Relaxed structures: CeNi2Ge2

In CeNi2Ge2, every Ni atom was replaced by Co, Cu or Ag. Each began in the structure of CeNi2Ge2, and the atoms and the lattice relaxed within its symmetry.

CeAg2Ge2 (I4/mmm), spin-polarized, relaxed in PBEsol (GPAW):
{"group": "I4/mmm", "cell": {"a": 4.239, "c": 10.897}, "sites": [["Ag", "4d", 0, 0.5, 0.25], ["Ce", "2a", 0, 0, 0], ["Ge", "4e", 0, 0, 0.389]]}

CeAg2Ge2 (I4/mmm), held on the lattice of CeNi2Ge2, relaxed in PBEsol (GPAW):
{"group": "I4/mmm", "cell": {"a": 4.082, "c": 9.653}, "sites": [["Ag", "4d", 0, 0.5, 0.25], ["Ce", "2a", 0, 0, 0], ["Ge", "4e", 0, 0, 0.3854]]}
